Monoclinic Cs2GaScO4 from first principles

Cs2GaScO4 was derived from K2TlInO4 (P2/m) by replacing Tl by Ga, then replacing In by Sc, then replacing K by Cs.

How was it computed?
Our DFT code relaxed the cell in r2SCAN, with our DFT code's soft PAW datasets, plane waves to 500 eV, Gaussian smearing of 0.02 eV. A copy was also relaxed with the hybrid HSE06 (our DFT code), PBEsol (our DFT code) and the machine-learned potential MACE-MPA-0.

Computing times, on virtual CPUs of a shared AMD EPYC server
Method | k-points | One run
r2SCAN (our DFT code) | 5×8×4 | 51 s on 1 CPU
PBEsol (our DFT code) | 5×8×4 | 25 s on 1 CPU
r2SCAN+D3(BJ) (our DFT code) | 5×8×4 | 18 s on 1 CPU
DD-PBE0 (VASP) | 3×5×3 | not given
HSE06 (our DFT code) | 3×5×3 | 38 s on 1 CPU
MACE-MPA-0 | n/a | under 1 s on 1 CPU
One run is the wall time to compute the 8-atom cell from scratch, at fixed geometry with those k-points, plus any analysis of its bands, orbitals and charges, which differs between methods. One run of DD-PBE0 (VASP) leaves out the run for its permittivity. Semilocal runs correct the energies, forces and stresses of HSE06 (our DFT code) for a coarse k-mesh, and a single run's time leaves them out.

The HSE06 k-mesh is coarse, which can put its gap about 0.05 eV off.

What does the calculation predict?
Property | r2SCAN | HSE06 | PBEsol | MACE-MPA-0
Band gap (eV) | 2.63 | 3.52 | 2.14 | n/a
Formation energy (eV/atom) | −2.157 | −1.987 | −2.052 | −2.054
Volume per atom (Å³) | 15.45 | 15.32 | 15.10 | 16.04
Bulk modulus (GPa) | n/a | 105 | 105 | 93
Harmonic-mean electron mass (m_e) | 0.455 | 0.430 | 0.441 | n/a
Harmonic-mean hole mass (m_e) | 1.00 | 0.93 | 0.86 | n/a

In r2SCAN the gap is indirect; the valence edge is mainly O p; the conduction edge is mainly Cs d and Sc d.

What is known of its stability?
At 0 K, r2SCAN finds a vibration that is very soft or unstable, though HSE06 finds no imaginary vibration at the zone centre.

Where are the atoms?
{"space_group": "P2/m (No. 10)", "abc_angstrom": [5.684, 3.272, 6.916], "angles": [90, 106.11, 90], "sites": [["O", "2m", 0.2078, 0, 0.6532], ["O", "2n", 0.2744, 0.5, 0.3467], ["Cs", "1a", 0, 0, 0], ["Cs", "1e", 0.5, 0.5, 0], ["Sc", "1g", 0.5, 0, 0.5], ["Ga", "1f", 0, 0.5, 0.5]]}

Sc has 6 O at 2.17 to 2.20 Å; Ga has 6 O at 2.12 Å.